Relaxed structures: Pd7InGe2

Films of Pd7InGe2 with (100) faces were cut to different thicknesses. Each has the bulk's composition, and bare surfaces. Indices refer to the conventional cell of the ordered crystal (I4/mmm). The in-plane lattice was held at the bulk's, and all atoms relaxed.

Pd7InGe2 (I4/mmm), relaxed in PBEsol:
{"group": "I4/mmm", "cell": {"a": 4.017, "c": 19.674}, "sites": [["Ge", "4e", 0, 0, 0.1733], ["In", "2b", 0, 0, 0.5], ["Pd", "2a", 0, 0, 0], ["Pd", "4d", 0, 0.5, 0.25], ["Pd", "8g", 0, 0.5, 0.101]]}

The (100) surface of Pd7InGe2 (I4/mmm), 4.0 Å film, relaxed in r2SCAN:
20
Lattice="19.836 0 0 0 4.0398 0 0 0 15.0083" pbc="T T F"
Ge 6.434 2.02 6.424
Pd 9.918 2.02 6.425
Ge 13.402 2.02 6.424
Pd 7.822 0 6.469
Pd 12.014 0 6.469
Pd 1.942 0 6.628
Pd 4.962 0 6.551
Pd 14.875 0 6.551
Pd 17.894 0 6.628
In 0 2.02 6.704
In 9.918 0 8.305
Pd 7.976 2.02 8.38
Pd 11.86 2.02 8.38
Pd 2.096 2.02 8.539
Pd 4.956 2.02 8.457
Pd 14.88 2.02 8.457
Pd 17.74 2.02 8.539
Pd 0 0 8.584
Ge 3.484 0 8.585
Ge 16.352 0 8.585

The (100) surface of Pd7InGe2 (I4/mmm), 4.0 Å film, relaxed in PBEsol:
20
Lattice="19.6742 0 0 0 4.0165 0 0 0 15.0083" pbc="T T F"
Ge 6.389 2.008 6.418
Ge 13.285 2.008 6.418
Pd 7.777 0 6.508
Pd 11.898 0 6.508
Pd 9.837 2.008 6.478
Pd 1.944 0 6.612
Pd 4.927 0 6.559
Pd 14.748 0 6.559
Pd 17.73 0 6.612
In 0 2.008 6.644
In 9.837 0 8.364
Pd 4.91 2.008 8.449
Pd 7.893 2.008 8.396
Pd 11.781 2.008 8.396
Pd 14.764 2.008 8.449
Pd 0 0 8.53
Pd 2.061 2.008 8.5
Pd 17.614 2.008 8.5
Ge 3.448 0 8.591
Ge 16.226 0 8.591

The (100) surface of Pd7InGe2 (I4/mmm), 6.0 Å film, relaxed in r2SCAN:
30
Lattice="19.836 0 0 0 4.0398 0 0 0 17.0165" pbc="T T F"
Ge 6.5 2.02 6.437
Ge 13.336 2.02 6.437
In 0 2.02 6.511
Pd 1.943 0 6.566
Pd 5.054 0 6.578
Pd 7.9 0 6.565
Pd 11.936 0 6.565
Pd 14.782 0 6.578
Pd 17.893 0 6.566
Pd 9.918 2.02 6.56
Pd 0 0 8.508
Ge 3.48 0 8.508
In 9.918 0 8.508
Ge 16.356 0 8.508
Pd 2.051 2.02 8.508
Pd 4.977 2.02 8.508
Pd 7.9 2.02 8.508
Pd 11.936 2.02 8.508
Pd 14.859 2.02 8.508
Pd 17.785 2.02 8.508
Pd 5.054 0 10.438
Pd 14.782 0 10.438
Pd 1.943 0 10.45
Pd 7.9 0 10.452
Pd 11.936 0 10.452
Pd 17.893 0 10.45
In 0 2.02 10.505
Pd 9.918 2.02 10.456
Ge 6.5 2.02 10.579
Ge 13.336 2.02 10.579

The (100) surface of Pd7InGe2 (I4/mmm), 6.0 Å film, relaxed in PBEsol:
30
Lattice="19.6742 0 0 0 4.0165 0 0 0 17.0165" pbc="T T F"
Ge 6.451 2.008 6.437
Ge 13.223 2.008 6.437
In 0 2.008 6.516
Pd 1.932 0 6.579
Pd 5.013 0 6.588
Pd 7.847 0 6.578
Pd 11.827 0 6.578
Pd 14.661 0 6.588
Pd 17.743 0 6.579
Pd 9.837 2.008 6.576
Pd 0 0 8.508
Ge 3.453 0 8.508
In 9.837 0 8.508
Ge 16.221 0 8.508
Pd 2.027 2.008 8.508
Pd 4.941 2.008 8.508
Pd 7.833 2.008 8.508
Pd 11.841 2.008 8.508
Pd 14.734 2.008 8.508
Pd 17.647 2.008 8.508
Pd 1.932 0 10.438
Pd 5.013 0 10.428
Pd 7.847 0 10.438
Pd 11.827 0 10.438
Pd 14.661 0 10.428
Pd 17.743 0 10.438
Pd 9.837 2.008 10.441
In 0 2.008 10.5
Ge 6.451 2.008 10.58
Ge 13.223 2.008 10.58

The (100) surface of Pd7InGe2 (I4/mmm), 8.0 Å film, relaxed in r2SCAN:
40
Lattice="19.836 0 0 0 4.0398 0 0 0 19.0248" pbc="T T F"
Ge 6.562 2.02 6.445
Ge 13.274 2.02 6.445
Pd 1.932 0 6.509
Pd 17.904 0 6.509
In 0 2.02 6.521
Pd 5.145 0 6.601
Pd 7.95 0 6.595
Pd 11.886 0 6.595
Pd 14.691 0 6.601
Pd 9.918 2.02 6.662
Ge 3.485 0 8.425
Ge 16.351 0 8.425
Pd 0 0 8.483
Pd 2.051 2.02 8.477
Pd 4.973 2.02 8.521
Pd 14.863 2.02 8.521
Pd 17.785 2.02 8.477
In 9.918 0 8.579
Pd 7.886 2.02 8.578
Pd 11.95 2.02 8.578
Pd 2.032 0 10.446
Pd 17.804 0 10.446
In 0 2.02 10.446
Pd 4.945 0 10.503
Pd 7.867 0 10.547
Pd 11.969 0 10.547
Pd 14.891 0 10.503
Pd 9.918 2.02 10.542
Ge 6.433 2.02 10.599
Ge 13.403 2.02 10.599
Pd 0 0 12.363
Pd 1.968 2.02 12.43
Pd 4.773 2.02 12.424
Pd 15.063 2.02 12.424
Pd 17.868 2.02 12.43
In 9.918 0 12.504
Pd 7.986 2.02 12.515
Pd 11.85 2.02 12.515
Ge 3.356 0 12.58
Ge 16.48 0 12.58

The (100) surface of Pd7InGe2 (I4/mmm), 8.0 Å film, relaxed in PBEsol:
40
Lattice="19.6742 0 0 0 4.0165 0 0 0 19.0248" pbc="T T F"
Ge 6.522 2.008 6.444
Ge 13.152 2.008 6.444
Pd 1.92 0 6.528
Pd 17.754 0 6.528
In 0 2.008 6.523
Pd 5.111 0 6.617
Pd 7.902 0 6.618
Pd 11.772 0 6.618
Pd 14.563 0 6.617
Pd 9.837 2.008 6.681
Ge 3.461 0 8.433
Ge 16.213 0 8.433
Pd 0 0 8.482
Pd 2.032 2.008 8.481
Pd 4.939 2.008 8.523
Pd 14.735 2.008 8.523
Pd 17.642 2.008 8.481
In 9.837 0 8.6
Pd 7.823 2.008 8.584
Pd 11.851 2.008 8.584
Pd 2.014 0 10.44
Pd 17.661 0 10.44
In 0 2.008 10.425
Pd 4.898 0 10.502
Pd 7.805 0 10.544
Pd 11.869 0 10.544
Pd 14.776 0 10.502
Pd 9.837 2.008 10.543
Ge 6.376 2.008 10.592
Ge 13.298 2.008 10.592
Pd 0 0 12.344
Pd 1.935 2.008 12.407
Pd 4.726 2.008 12.407
Pd 14.948 2.008 12.407
Pd 17.739 2.008 12.407
In 9.837 0 12.501
Pd 7.917 2.008 12.496
Pd 11.757 2.008 12.496
Ge 3.315 0 12.58
Ge 16.359 0 12.58
